Relaxed structures: Cr5NiS8

In Cr5NiS8, every S atom was replaced by Se or Te. Each began in the structure of Cr5NiS8, and the atoms and the lattice relaxed within its symmetry.

Cr5NiS8 (P2/m), spin-polarized, relaxed in r2SCAN (VASP):
{"group": "P2/m", "cell": {"a": 6.058, "b": 3.46, "c": 11.19, "beta": 91.24}, "sites": [["Cr", "1h", 0.5, 0.5, 0.5], ["Cr", "2m", 0.0146, 0, 0.7433], ["Cr", "2n", 0.4859, 0.5, 0.7678], ["Ni", "1a", 0, 0, 0], ["S", "2m", 0.3243, 0, 0.8773], ["S", "2m", 0.3441, 0, 0.3656], ["S", "2n", 0.1553, 0.5, 0.1307], ["S", "2n", 0.1762, 0.5, 0.6292]]}

Cr5NiS8 (P2/m), spin-polarized, relaxed in PBEsol (VASP):
{"group": "P2/m", "cell": {"a": 5.865, "b": 3.367, "c": 10.771, "beta": 91.66}, "sites": [["Cr", "1h", 0.5, 0.5, 0.5], ["Cr", "2m", 0.0178, 0, 0.7443], ["Cr", "2n", 0.4823, 0.5, 0.7708], ["Ni", "1a", 0, 0, 0], ["S", "2m", 0.3286, 0, 0.8846], ["S", "2m", 0.3425, 0, 0.3664], ["S", "2n", 0.1565, 0.5, 0.1311], ["S", "2n", 0.1728, 0.5, 0.6229]]}

Cr5NiSe8 (P2/m), spin-polarized, relaxed in PBEsol (VASP) (doubtful):
{"group": "P2/m", "cell": {"a": 6.223, "b": 3.568, "c": 11.287, "beta": 91.63}, "sites": [["Cr", "1h", 0.5, 0.5, 0.5], ["Cr", "2m", 0.0207, 0, 0.7478], ["Cr", "2n", 0.4815, 0.5, 0.7682], ["Ni", "1a", 0, 0, 0], ["Se", "2m", 0.3325, 0, 0.8865], ["Se", "2m", 0.3399, 0, 0.3656], ["Se", "2n", 0.1579, 0.5, 0.1287], ["Se", "2n", 0.1691, 0.5, 0.622]]}

Cr5NiSe8 (P2/m), held on the lattice of Cr5NiS8, spin-polarized, relaxed in r2SCAN (VASP) (doubtful):
{"group": "P2/m", "cell": {"a": 6.058, "b": 3.46, "c": 11.19, "beta": 91.24}, "sites": [["Cr", "1h", 0.5, 0.5, 0.5], ["Cr", "2m", 0.0195, 0, 0.7474], ["Cr", "2n", 0.4824, 0.5, 0.7661], ["Ni", "1a", 0, 0, 0], ["Se", "2m", 0.3355, 0, 0.3681], ["Se", "2m", 0.3356, 0, 0.8886], ["Se", "2n", 0.162, 0.5, 0.1263], ["Se", "2n", 0.1637, 0.5, 0.6185]]}

Cr5NiSe8 (P2/m), held on the lattice of Cr5NiS8, spin-polarized, relaxed in PBEsol (VASP):
{"group": "P2/m", "cell": {"a": 5.865, "b": 3.367, "c": 10.771, "beta": 91.65}, "sites": [["Cr", "1h", 0.5, 0.5, 0.5], ["Cr", "2m", 0.0549, 0, 0.7441], ["Cr", "2n", 0.4414, 0.5, 0.7559], ["Ni", "1a", 0, 0, 0], ["Se", "2m", 0.3343, 0, 0.3585], ["Se", "2m", 0.3458, 0, 0.8965], ["Se", "2n", 0.1488, 0.5, 0.6037], ["Se", "2n", 0.1636, 0.5, 0.1389]]}
